Al2TeSe (Fmmm)

Al2TeSe was derived from Ga2TeSe (Fmmm; itself made from InTe by substitution) by replacing Ga by Al.

How was it computed?
PBE: plane-wave DFT (GPAW), gave the structure
MACE-MPA-0: machine-learned potential, relaxed for itself

Computing times, on virtual CPUs of a shared server
Method | k-points | One run
PBE (GPAW) | 8×8×8 | 2.7 min on 4 CPUs
MACE-MPA-0 | n/a | under 1 s on 1 CPU
One run is the wall time to compute the 8-atom cell from scratch, at fixed geometry with those k-points, plus any analysis of its bands, orbitals and charges, which differs between methods.

A machine-learned potential finds that this structure, once disturbed, distorts and gains at least 79 meV per atom. The density of states is a broadened average over interpolated bands, and can be 20% or more from the value at the Fermi level itself.

Where are the atoms?
data_Al2TeSe
_symmetry_space_group_name_H-M 'Fmmm'
_symmetry_Int_Tables_number 69
_cell_length_a 6.398
_cell_length_b 11.337
_cell_length_c 11.541
_cell_angle_alpha 90
_cell_angle_beta 90
_cell_angle_gamma 90
loop_
_atom_site_label
_atom_site_fract_x
_atom_site_fract_y
_atom_site_fract_z
Al1 0.25 0.25 0.25
Al2 0.2652 0 0
Se1 0 0.332 0
Te1 0 0 0.1764

What is known of its stability?
At 0 K, MACE-MPA-0 finds it unstable, with imaginary vibration at the zone centre (down to 119i cm⁻¹).

What does the calculation predict?
Method | Formation energy (eV/atom) | Volume per atom (Å³) | Density of states at E_F (states/eV per atom)
PBE | −0.292 | 26.16 | 0.09
MACE-MPA-0 | −0.293 | 26.55 | n/a

It has no band gap in PBE, and the states at the Fermi level are mainly Te p and Al s.